Relaxed structures: CuCd2GaSe4

In CuCd2GaSe4, every Se atom was replaced by S or Te. Each began in the structure of CuCd2GaSe4, and the atoms and the lattice relaxed within its symmetry.

CuCd2GaSe4 (Pmn21), relaxed in r2SCAN (VASP):
{"group": "Pmn2_1", "cell": {"a": 8.222, "b": 7.21, "c": 6.81}, "sites": [["Cd", "4b", 0.2473, 0.6738, 0.5048], ["Cu", "2a", 0, 0.843, 0.9983], ["Ga", "2a", 0, 0.1679, 0.5], ["Se", "2a", 0, 0.149, 0.8554], ["Se", "2a", 0, 0.8614, 0.3547], ["Se", "4b", 0.2487, 0.6814, 0.8956]]}

CuCd2GaS4 (Pmn21), relaxed in PBEsol (VASP):
{"group": "Pmn2_1", "cell": {"a": 7.764, "b": 6.832, "c": 6.444}, "sites": [["Cd", "4b", 0.2477, 0.6744, 0.5051], ["Cu", "2a", 0, 0.8415, 0.9985], ["Ga", "2a", 0, 0.167, 0.4999], ["S", "2a", 0, 0.1452, 0.8541], ["S", "2a", 0, 0.8629, 0.3523], ["S", "4b", 0.2485, 0.6821, 0.8972]]}

CuCd2GaTe4 (Pmn21), relaxed in PBEsol (VASP):
{"group": "Pmn2_1", "cell": {"a": 8.744, "b": 7.66, "c": 7.25}, "sites": [["Cd", "4b", 0.2478, 0.6716, 0.5044], ["Cu", "2a", 0, 0.8411, 0.9993], ["Ga", "2a", 0, 0.1672, 0.5003], ["Te", "2a", 0, 0.1477, 0.8639], ["Te", "2a", 0, 0.8531, 0.3525], ["Te", "4b", 0.2431, 0.6801, 0.8922]]}

CuCd2GaS4 (Pmn21), held on the lattice of CuCd2GaSe4, relaxed in r2SCAN (VASP):
{"group": "Pmn2_1", "cell": {"a": 8.223, "b": 7.21, "c": 6.81}, "sites": [["Cd", "4b", 0.2483, 0.675, 0.5023], ["Cu", "2a", 0, 0.8625, 0.009], ["Ga", "2a", 0, 0.1684, 0.4979], ["S", "2a", 0, 0.1527, 0.8479], ["S", "2a", 0, 0.8669, 0.3605], ["S", "4b", 0.2426, 0.3165, 0.3947]]}

CuCd2GaS4 (Pmn21), held on the lattice of CuCd2GaSe4, relaxed in PBEsol (VASP):
{"group": "Pmn2_1", "cell": {"a": 8.161, "b": 7.164, "c": 6.764}, "sites": [["Cd", "4b", 0.2485, 0.6745, 0.5028], ["Cu", "2a", 0, 0.8516, 0.0024], ["Ga", "2a", 0, 0.1662, 0.4995], ["S", "2a", 0, 0.1489, 0.8524], ["S", "2a", 0, 0.8635, 0.3575], ["S", "4b", 0.2474, 0.3152, 0.396]]}
